Relaxed structures: In2GaAlO6

Biaxial strain was applied to In2GaAlO6 in the (001) plane. Positive strain is tensile. Indices refer to the conventional cell of the ordered crystal (Cm). The atoms and the rest of the lattice relaxed, so that the only stress is the imposed one.

In2GaAlO6 (Cm), relaxed in r2SCAN (VASP):
{"group": "Cm", "cell": {"a": 12.136, "b": 3.123, "c": 6.407, "beta": 106.29}, "sites": [["Al", "2a", 0.3485, 0, 0.6844], ["Ga", "2a", 0.0987, 0, 0.8055], ["In", "2a", 0.1512, 0.5, 0.3389], ["In", "2a", 0.366, 0.5, 0.171], ["O", "2a", 0.0117, 0.5, 0.7567], ["O", "2a", 0.1774, 0, 0.5879], ["O", "2a", 0.1916, 0, 0.1014], ["O", "2a", 0.3334, 0.5, 0.4722], ["O", "2a", 0.3411, 0.5, 0.8463], ["O", "2a", 0.4804, 0, 0.2357]]}

In2GaAlO6 (Cm), -2% biaxial strain in the (001) plane, relaxed in r2SCAN (VASP):
{"group": "Cm", "cell": {"a": 11.894, "b": 3.061, "c": 6.486, "beta": 105.17}, "sites": [["Al", "2a", 0.1518, 0.5, 0.318], ["Ga", "2a", 0.3979, 0.5, 0.1855], ["In", "2a", 0.1378, 0, 0.8355], ["In", "2a", 0.3491, 0, 0.6531], ["O", "2a", 0.0194, 0.5, 0.7781], ["O", "2a", 0.1637, 0, 0.157], ["O", "2a", 0.1641, 0, 0.5273], ["O", "2a", 0.3047, 0.5, 0.8956], ["O", "2a", 0.3242, 0.5, 0.4112], ["O", "2a", 0.4873, 0, 0.2387]]}

In2GaAlO6 (Cm), -1% biaxial strain in the (001) plane, relaxed in r2SCAN (VASP):
{"group": "Cm", "cell": {"a": 12.016, "b": 3.092, "c": 6.449, "beta": 105.82}, "sites": [["Al", "2a", 0.3484, 0, 0.6833], ["Ga", "2a", 0.1006, 0, 0.8096], ["In", "2a", 0.151, 0.5, 0.3428], ["In", "2a", 0.3637, 0.5, 0.1676], ["O", "2a", 0.0124, 0.5, 0.7591], ["O", "2a", 0.1766, 0, 0.5881], ["O", "2a", 0.1937, 0, 0.1027], ["O", "2a", 0.3346, 0.5, 0.4726], ["O", "2a", 0.3389, 0.5, 0.8447], ["O", "2a", 0.4802, 0, 0.2294]]}

In2GaAlO6 (Cm), +1% biaxial strain in the (001) plane, relaxed in r2SCAN (VASP):
{"group": "Cm", "cell": {"a": 12.258, "b": 3.155, "c": 6.364, "beta": 106.65}, "sites": [["Al", "2a", 0.3483, 0, 0.6855], ["Ga", "2a", 0.0967, 0, 0.8016], ["In", "2a", 0.1515, 0.5, 0.335], ["In", "2a", 0.3692, 0.5, 0.1748], ["O", "2a", 0.0109, 0.5, 0.7543], ["O", "2a", 0.1781, 0, 0.5878], ["O", "2a", 0.1888, 0, 0.1002], ["O", "2a", 0.3325, 0.5, 0.4717], ["O", "2a", 0.3429, 0.5, 0.8479], ["O", "2a", 0.4812, 0, 0.2412]]}

In2GaAlO6 (Cm), +2% biaxial strain in the (001) plane, relaxed in r2SCAN (VASP):
{"group": "Cm", "cell": {"a": 12.38, "b": 3.186, "c": 6.319, "beta": 106.88}, "sites": [["Al", "2a", 0.1519, 0.5, 0.3136], ["Ga", "2a", 0.4053, 0.5, 0.2023], ["In", "2a", 0.1268, 0, 0.8209], ["In", "2a", 0.348, 0, 0.6688], ["O", "2a", 0.0175, 0.5, 0.7535], ["O", "2a", 0.1556, 0, 0.1504], ["O", "2a", 0.1684, 0, 0.529], ["O", "2a", 0.3149, 0.5, 0.9011], ["O", "2a", 0.3213, 0.5, 0.4122], ["O", "2a", 0.4903, 0, 0.2482]]}

In2GaAlO6 (Cm), +2% biaxial strain in the (001) plane, other dimensions held, relaxed in r2SCAN (VASP):
{"group": "Cm", "cell": {"a": 12.38, "b": 3.186, "c": 6.417, "beta": 106.6}, "sites": [["Al", "2a", 0.3483, 0, 0.6861], ["Ga", "2a", 0.0959, 0, 0.8009], ["In", "2a", 0.1517, 0.5, 0.335], ["In", "2a", 0.3713, 0.5, 0.176], ["O", "2a", 0.0106, 0.5, 0.7522], ["O", "2a", 0.1786, 0, 0.589], ["O", "2a", 0.1858, 0, 0.0993], ["O", "2a", 0.3314, 0.5, 0.4697], ["O", "2a", 0.3447, 0.5, 0.8488], ["O", "2a", 0.4817, 0, 0.2431]]}
